Relaxed structures: La6TiNbBi10

In La6TiNbBi10, every Ti atom was replaced by Zr or Hf. Each began in the structure of La6TiNbBi10, and the atoms and the lattice relaxed within its symmetry.

La6ZrNbBi10 (P-31m), relaxed in PBEsol (VASP):
{"group": "P-31m", "cell": {"a": 9.686, "c": 6.421}, "sites": [["Bi", "2c", "1/3", "2/3", 0], ["Bi", "2d", "1/3", "2/3", 0.5], ["Bi", "6k", 0, 0.261, 0.7555], ["La", "6k", 0, 0.3818, 0.2514], ["Nb", "1a", 0, 0, 0], ["Zr", "1b", 0, 0, 0.5]]}

La6HfNbBi10 (P-31m), relaxed in PBEsol (VASP):
{"group": "P-31m", "cell": {"a": 9.688, "c": 6.404}, "sites": [["Bi", "2c", "1/3", "2/3", 0], ["Bi", "2d", "1/3", "2/3", 0.5], ["Bi", "6k", 0, 0.2601, 0.7537], ["Hf", "1b", 0, 0, 0.5], ["La", "6k", 0, 0.3816, 0.2513], ["Nb", "1a", 0, 0, 0]]}
